Relaxed structures: MoN

In MoN, one Mo atom in 16 (site 2 of 2) was replaced by Sb, W or Bi. All runs used one cell of 32 atoms, in which the atoms and the lattice relaxed.

Sb substituting for Mo (site 2 of 2) in MoN (P63mc), 1 in 16, relaxed in PBEsol:
{"group": "P3m1", "cell": {"a": 5.715, "c": 11.414}, "sites": [["Mo", "1a", 0, 0, 0.4984], ["Mo", "1a", 0, 0, 0.7431], ["Mo", "1a", 0, 0, 0.99], ["Mo", "3d", 0.0196, 0.5098, 0.9916], ["Mo", "3d", 0.0209, 0.5104, 0.4999], ["Mo", "3d", 0.511, 0.0221, 0.7457], ["Mo", "3d", 0.5113, 0.0227, 0.247], ["N", "1b", "1/3", "2/3", 0.362], ["N", "1b", "1/3", "2/3", 0.8579], ["N", "1c", "2/3", "1/3", 0.1103], ["N", "1c", "2/3", "1/3", 0.613], ["N", "3d", 0.1667, 0.3334, 0.6263], ["N", "3d", 0.1759, 0.3519, 0.111], ["N", "3d", 0.332, 0.166, 0.8691], ["N", "3d", 0.3518, 0.1759, 0.3877], ["Sb", "1a", 0, 0, 0.2445]]}

W substituting for Mo (site 2 of 2) in MoN (P63mc), 1 in 16, relaxed in PBEsol:
{"group": "P3m1", "cell": {"a": 5.683, "c": 11.252}, "sites": [["Mo", "1a", 0, 0, 0.4937], ["Mo", "1a", 0, 0, 0.7428], ["Mo", "1a", 0, 0, 0.9919], ["Mo", "3d", 0.0206, 0.5103, 0.9962], ["Mo", "3d", 0.0217, 0.5109, 0.4963], ["Mo", "3d", 0.5101, 0.0203, 0.2463], ["Mo", "3d", 0.5106, 0.0212, 0.7462], ["N", "1b", "1/3", "2/3", 0.3613], ["N", "1b", "1/3", "2/3", 0.861], ["N", "1c", "2/3", "1/3", 0.111], ["N", "1c", "2/3", "1/3", 0.6108], ["N", "3d", 0.1654, 0.3307, 0.124], ["N", "3d", 0.1668, 0.3335, 0.6237], ["N", "3d", 0.3305, 0.1653, 0.3733], ["N", "3d", 0.3336, 0.1668, 0.8735], ["W", "1a", 0, 0, 0.243]]}

Bi substituting for Mo (site 2 of 2) in MoN (P63mc), 1 in 16, relaxed in PBEsol:
{"group": "P3m1", "cell": {"a": 5.749, "c": 11.413}, "sites": [["Bi", "1a", 0, 0, 0.2473], ["Mo", "1a", 0, 0, 0.5006], ["Mo", "1a", 0, 0, 0.743], ["Mo", "1a", 0, 0, 0.9888], ["Mo", "3d", 0.0223, 0.5112, 0.5004], ["Mo", "3d", 0.0267, 0.5134, 0.9904], ["Mo", "3d", 0.5123, 0.0246, 0.7454], ["Mo", "3d", 0.5127, 0.0254, 0.2467], ["N", "1b", "1/3", "2/3", 0.3617], ["N", "1b", "1/3", "2/3", 0.8558], ["N", "1c", "2/3", "1/3", 0.1091], ["N", "1c", "2/3", "1/3", 0.6131], ["N", "3d", 0.1667, 0.3335, 0.6272], ["N", "3d", 0.1781, 0.3562, 0.1093], ["N", "3d", 0.332, 0.166, 0.8688], ["N", "3d", 0.3571, 0.1785, 0.3901]]}
